Relaxed structures: Cs2MgAsI

In Cs2MgAsI, a fraction x of the As atoms was replaced by Sb. Every composition used one cell of 20 atoms with 4 of these sites, and the atoms and the lattice relaxed.

Cs2MgAsI (Cc), relaxed in LDA (VASP):
{"group": "Cc", "cell": {"a": 10.412, "b": 14.784, "c": 6.937, "beta": 131.75}, "sites": [["As", "4a", 0.0752, 0.1051, 0.8253], ["Cs", "4a", 0.0907, 0.3448, 0.8405], ["Cs", "4a", 0.4224, 0.3529, 0.6725], ["I", "4a", 0.4617, 0.0993, 0.7116], ["Mg", "4a", 0.2, 0, 0.7001]]}

Cs4Mg2SbAsI2 (P1), relaxed in LDA (VASP):
20
Lattice="3.537 -7.4382 -3.749 -3.5282 -7.6075 4.0751 -7.0724 0.1775 -7.8306" pbc="T T T"
Cs -5.299 -5.181 -8.447
I -5.301 -8.843 -7.384
I -1.766 -5.854 -7.348
Cs -5.295 -12.598 -6.896
Mg -7.002 -7.327 -5.351
Mg -3.597 -7.327 -5.35
Mg 0.067 -7.331 -5.348
Cs -5.303 -2.272 -4.506
Sb -8.836 -9.058 -4.32
Sb -1.768 -9.062 -4.316
As -5.3 -5.786 -4.346
Cs -5.301 -9.651 -3.151
Cs 1.768 -9.655 -3.147
Cs -1.763 -5.164 -3.143
Cs -5.296 -5.355 -0.62
Cs -1.762 -9.884 -0.428
As -1.759 -13.398 -0.268
I -5.297 -9.016 0.443
I -1.762 -6.027 0.48
Mg -3.593 -7.501 2.477

Cs2MgSbI (Cc), relaxed in LDA (VASP):
{"group": "Cc", "cell": {"a": 10.675, "b": 15.317, "c": 7.185, "beta": 132.19}, "sites": [["Cs", "4a", 0.081, 0.3542, 0.8309], ["Cs", "4a", 0.4227, 0.35, 0.6727], ["I", "4a", 0.4628, 0.0988, 0.713], ["Mg", "4a", 0.2091, 0.0002, 0.7087], ["Sb", "4a", 0.0744, 0.1126, 0.8247]]}
